Relaxed structures: LiGaTe2

One point defect at a time was put into LiGaTe2: Te vacancy (next to 1 Ga and 3 Li); Te vacancy (next to 3 Ga and 1 Li). The perfect cell has 28 atoms. Its lattice was held, and the atoms relaxed.

LiGaTe2 (R3m), relaxed in PBEsol (GPAW):
{"group": "R3m", "cell": {"a": 4.338, "c": 21.403}, "sites": [["Ga", "3a", 0, 0, 0.9904], ["Li", "3a", 0, 0, 0.5088], ["Te", "3a", 0, 0, 0.3773], ["Te", "3a", 0, 0, 0.8735]]}

A neutral Te vacancy (next to 1 Ga and 3 Li) in LiGaTe2 (R3m), 28-atom cell, relaxed in PBEsol (GPAW):
{"group": "R3", "cell": {"a": 11.478, "c": 21.403}, "sites": [["Ga", "3a", 0, 0, 0.6766], ["Ga", "9b", 0.0469, 0.8055, 0.3724], ["Ga", "9b", 0.1466, 0.4241, 0.7074], ["Li", "3a", 0, 0, 0.2248], ["Li", "9b", 0.0591, 0.8177, 0.8899], ["Li", "9b", 0.1646, 0.4559, 0.2265], ["Te", "3a", 0, 0, 0.0917], ["Te", "9b", 0.0442, 0.8137, 0.7571], ["Te", "9b", 0.0568, 0.8096, 0.2547], ["Te", "9b", 0.1431, 0.4156, 0.5896], ["Te", "9b", 0.1436, 0.4305, 0.092]]}

A neutral Te vacancy (next to 3 Ga and 1 Li) in LiGaTe2 (R3m), 28-atom cell, relaxed in PBEsol (GPAW):
{"group": "R3", "cell": {"a": 11.478, "c": 21.403}, "sites": [["Ga", "3a", 0, 0, 0.8465], ["Ga", "9b", 0.0445, 0.8098, 0.5136], ["Ga", "9b", 0.1435, 0.4293, 0.8505], ["Li", "3a", 0, 0, 0.3586], ["Li", "9b", 0.0456, 0.8031, 0.0302], ["Li", "9b", 0.1367, 0.429, 0.3684], ["Te", "3a", 0, 0, 0.7293], ["Te", "9b", 0.045, 0.8076, 0.8996], ["Te", "9b", 0.0518, 0.814, 0.3963], ["Te", "9b", 0.1412, 0.4298, 0.2351], ["Te", "9b", 0.1489, 0.4393, 0.7333]]}
